Relaxed structures: TaNbP2

In TaNbP2, every P atom was replaced by N, Sb or Bi. Each began in the structure of TaNbP2, and the atoms and the lattice relaxed within its symmetry.

TaNbN2 (Imm2), relaxed in PBE (Quantum ESPRESSO):
{"group": "Imm2", "cell": {"a": 2.911, "b": 2.914, "c": 10.31}, "sites": [["N", "2a", 0, 0, 0.9199], ["N", "2b", 0, 0.5, 0.1658], ["Nb", "2b", 0, 0.5, 0.7491], ["Ta", "2a", 0, 0, 0.5]]}

TaNbSb2 (Imm2), relaxed in PBE (Quantum ESPRESSO):
{"group": "Imm2", "cell": {"a": 3.729, "b": 3.752, "c": 12.234}, "sites": [["Nb", "2b", 0, 0.5, 0.7518], ["Sb", "2a", 0, 0, 0.0811], ["Sb", "2b", 0, 0.5, 0.331], ["Ta", "2a", 0, 0, 0.5013]]}
